Relaxed structures: ZrO2

In ZrO2, every O atom was replaced by S or Se. Each began in the structure of ZrO2, and the atoms and the lattice relaxed within its symmetry.

ZrO2 (Pbca), relaxed in BEEF-vdW (VASP):
{"group": "Pbca", "cell": {"a": 5.146, "b": 10.167, "c": 5.314}, "sites": [["O", "8c", 0.0028, 0.5222, 0.2386], ["O", "8c", 0.1276, 0.2109, 0.8739], ["Zr", "8c", 0.2476, 0.6158, 0.5338]]}

ZrO2 (Pbca), relaxed in LDA (CP2K):
{"group": "Pbca", "cell": {"a": 5.028, "b": 9.974, "c": 5.207}, "sites": [["O", "8c", 0.0021, 0.5225, 0.2389], ["O", "8c", 0.129, 0.2092, 0.8758], ["Zr", "8c", 0.2472, 0.6153, 0.5346]]}

ZrS2 (Pbca), relaxed in r2SCAN (our DFT code):
{"group": "Pbca", "cell": {"a": 6.189, "b": 12.102, "c": 6.45}, "sites": [["S", "8c", 0.0087, 0.5335, 0.2321], ["S", "8c", 0.1477, 0.2058, 0.8847], ["Zr", "8c", 0.2376, 0.6103, 0.5572]]}

ZrS2 (Pbca), relaxed in PBEsol (our DFT code):
{"group": "Pbca", "cell": {"a": 6.104, "b": 11.87, "c": 6.396}, "sites": [["S", "8c", 0.0109, 0.538, 0.2294], ["S", "8c", 0.1553, 0.2047, 0.8879], ["Zr", "8c", 0.2336, 0.6084, 0.5596]]}

ZrS2 (Pbca), relaxed in BEEF-vdW (VASP):
{"group": "Pbca", "cell": {"a": 6.209, "b": 12.152, "c": 6.471}, "sites": [["S", "8c", 0.0087, 0.5339, 0.2322], ["S", "8c", 0.1481, 0.2057, 0.8846], ["Zr", "8c", 0.2381, 0.6102, 0.5586]]}

ZrS2 (Pbca), relaxed in LDA (CP2K):
{"group": "Pbca", "cell": {"a": 6.051, "b": 11.754, "c": 6.35}, "sites": [["S", "8c", 0.0119, 0.5395, 0.2285], ["S", "8c", 0.1585, 0.2046, 0.8885], ["Zr", "8c", 0.2317, 0.6079, 0.5607]]}

ZrSe2 (Pbca), relaxed in r2SCAN (our DFT code):
{"group": "Pbca", "cell": {"a": 6.491, "b": 12.693, "c": 6.76}, "sites": [["Se", "8c", 0.0109, 0.5353, 0.2297], ["Se", "8c", 0.1519, 0.2056, 0.8861], ["Zr", "8c", 0.2333, 0.6099, 0.5601]]}

ZrSe2 (Pbca), relaxed in PBEsol (our DFT code):
{"group": "Pbca", "cell": {"a": 6.4, "b": 12.397, "c": 6.703}, "sites": [["Se", "8c", 0.0143, 0.541, 0.2242], ["Se", "8c", 0.1636, 0.2043, 0.8896], ["Zr", "8c", 0.225, 0.6073, 0.5624]]}

ZrSe2 (Pbca), relaxed in BEEF-vdW (VASP):
{"group": "Pbca", "cell": {"a": 6.53, "b": 12.786, "c": 6.805}, "sites": [["Se", "8c", 0.0114, 0.5364, 0.2293], ["Se", "8c", 0.1535, 0.2054, 0.8862], ["Zr", "8c", 0.2328, 0.6095, 0.5624]]}

ZrSe2 (Pbca), relaxed in LDA (CP2K):
{"group": "Pbca", "cell": {"a": 6.359, "b": 12.34, "c": 6.658}, "sites": [["Se", "8c", 0.0149, 0.5415, 0.2239], ["Se", "8c", 0.1633, 0.2049, 0.8889], ["Zr", "8c", 0.2243, 0.6072, 0.5631]]}
